Ca2CoOsO6 (P21/c)

The starting structure is that of Ca2NiOsO6 (P21/c), with Ni replaced by Co.

Method
VASP relaxed the atoms and the lattice in PBE+U, with PBE PAW potentials (O, Ca_pv, Co, Os), a 520 eV cutoff, Gaussian smearing of 0.05 eV, U = 3.32 eV on Co d and 5×4×3 k-points along the computed cell's own vectors. r2SCAN was run once at that geometry, with no U, from the same starting spins. The spins are collinear and spin–orbit coupling is left out, so no moment has an orbital part. An atom's moment is the part within a sphere round it, so the atoms' moments needn't add up to the cell's. In a test, such moments on V to Ni lay typically 0.2 to 0.4 μB from measured ordered moments. In a test, a search of spin orders like the one below ended with antiparallel spins for three in four known antiferromagnets, and with parallel ones for seven in eight ferromagnets.

Computing times, on virtual CPUs of a shared Intel Xeon server
Method | k-points | Work | Runs | Total CPU time
PBE+U (VASP) | 5×4×3 | 1 cell of 20 atoms, relaxed | 12 | 32 h
r2SCAN (VASP) | 5×4×3 | 1 cell of 20 atoms, fixed geometry | 1 | 5.8 h
A total includes any relaxation, mostly from another method's geometry, and further runs for band edges, spin states, other properties or references, whose cells and meshes can differ.

In a metal, r2SCAN tends to overstate moments. The PBE+U formation energy is against the pure elements, each relaxed by the same method but with no U on Co. It includes the fitted corrections of Wang et al. (2021) that the Materials Project uses: −0.687 eV for each O and −1.638 eV for each Co. In a test on known compounds, such values lay typically 0.05 eV per atom from measured enthalpies, and over 0.18 in one case of ten. It doesn't show whether the crystal is stable against other compounds.

Structure
The crystal is monoclinic (P21/c). Its 20-atom cell in JSON:
{"lattice_angstrom": [[5.4073, 0.0, -0.0029], [0.0, 5.6459, 0.0], [-5.3718, 0.0, 7.7178]], "species": ["O", "O", "O", "O", "O", "O", "O", "O", "O", "O", "O", "O", "Ca", "Ca", "Ca", "Ca", "Co", "Co", "Os", "Os"], "fractional": [[0.7616, 0.7117, 0.4469], [0.2384, 0.2117, 0.0531], [0.2384, 0.2883, 0.5531], [0.7616, 0.7883, 0.9469], [0.34, 0.8099, 0.5479], [0.66, 0.3099, 0.9521], [0.66, 0.1901, 0.4521], [0.34, 0.6901, 0.0479], [0.1449, 0.5324, 0.242], [0.8551, 0.0324, 0.258], [0.1449, 0.9676, 0.742], [0.8551, 0.4676, 0.758], [0.2655, 0.9413, 0.2507], [0.7345, 0.4413, 0.2493], [0.7345, 0.0587, 0.7493], [0.2655, 0.5587, 0.7507], [0.5, 0.0, 0.0], [0.5, 0.5, 0.5], [0.0, 0.0, 0.5], [0.0, 0.5, 0.0]]}

Spin moments in μB, in the same order of atoms:
PBE+U: −0.04 −0.04 −0.04 −0.04 −0.05 −0.05 −0.05 −0.05 −0.04 −0.04 −0.04 −0.04 −0.03 −0.03 −0.03 −0.03 2.63 2.63 −1.24 −1.24
r2SCAN: 0.07 0.07 0.07 0.07 0.08 0.08 0.08 0.08 0.07 0.07 0.07 0.07 0.01 0.01 0.01 0.01 0.74 0.74 1.73 1.73

Results
Net spin moment of the 20-atom cell: PBE+U gives 2.00 μB, r2SCAN gives 6.00 μB
Formation energy: PBE+U gives −2.288 eV/atom
Volume: PBE+U gives 11.78 Å³ per atom

In PBE+U the state given has antiparallel spins that don't cancel, and no gap or one of under 0.1 eV. Its spins started with sizes of 0.6 μB on Co and 1 μB on Os. The crystal was first relaxed from a start with parallel spins, and two other patterns of signs were then tried at that geometry. The first state is the one given. The nearest other had antiparallel spins that cancel, and lay 47 meV per atom of Co or Os above it. An order that wasn't tried may lie lower. The relaxation kept the symmetry of the atoms and their starting spins. Any distortions of under 0.02 Å were then averaged out. r2SCAN reached another spin state than PBE+U did.

Experiment
The measured saturation moment per atom is 0.177 μB at 5 K (Morrow et al., 2016; it includes the orbital moment), while PBE+U gives 0.10 μB.